Relaxed structures: ZrO2

Hydrostatic pressure was applied to ZrO2. The atoms and the lattice relaxed at each pressure.

ZrO2 (Fm-3m), at 2 GPa, relaxed in PBE (our DFT code):
{"group": "Fm-3m", "cell": {"a": 5.102}, "sites": [["O", "8c", 0.25, 0.25, 0.25], ["Zr", "4a", 0, 0, 0]]}

ZrO2 (Fm-3m), at 2 GPa, relaxed in PBEsol (VASP):
{"group": "Fm-3m", "cell": {"a": 5.054}, "sites": [["O", "8c", 0.25, 0.25, 0.25], ["Zr", "4a", 0, 0, 0]]}

ZrO2 (Fm-3m), at 4 GPa, relaxed in PBE (our DFT code):
{"group": "Fm-3m", "cell": {"a": 5.088}, "sites": [["O", "8c", 0.25, 0.25, 0.25], ["Zr", "4a", 0, 0, 0]]}

ZrO2 (Fm-3m), at 4 GPa, relaxed in PBEsol (VASP):
{"group": "Fm-3m", "cell": {"a": 5.041}, "sites": [["O", "8c", 0.25, 0.25, 0.25], ["Zr", "4a", 0, 0, 0]]}

ZrO2 (Fm-3m), at 6 GPa, relaxed in PBE (our DFT code):
{"group": "Fm-3m", "cell": {"a": 5.075}, "sites": [["O", "8c", 0.25, 0.25, 0.25], ["Zr", "4a", 0, 0, 0]]}

ZrO2 (Fm-3m), at 6 GPa, relaxed in r2SCAN (VASP):
{"group": "Fm-3m", "cell": {"a": 5.054}, "sites": [["O", "8c", 0.25, 0.25, 0.25], ["Zr", "4a", 0, 0, 0]]}
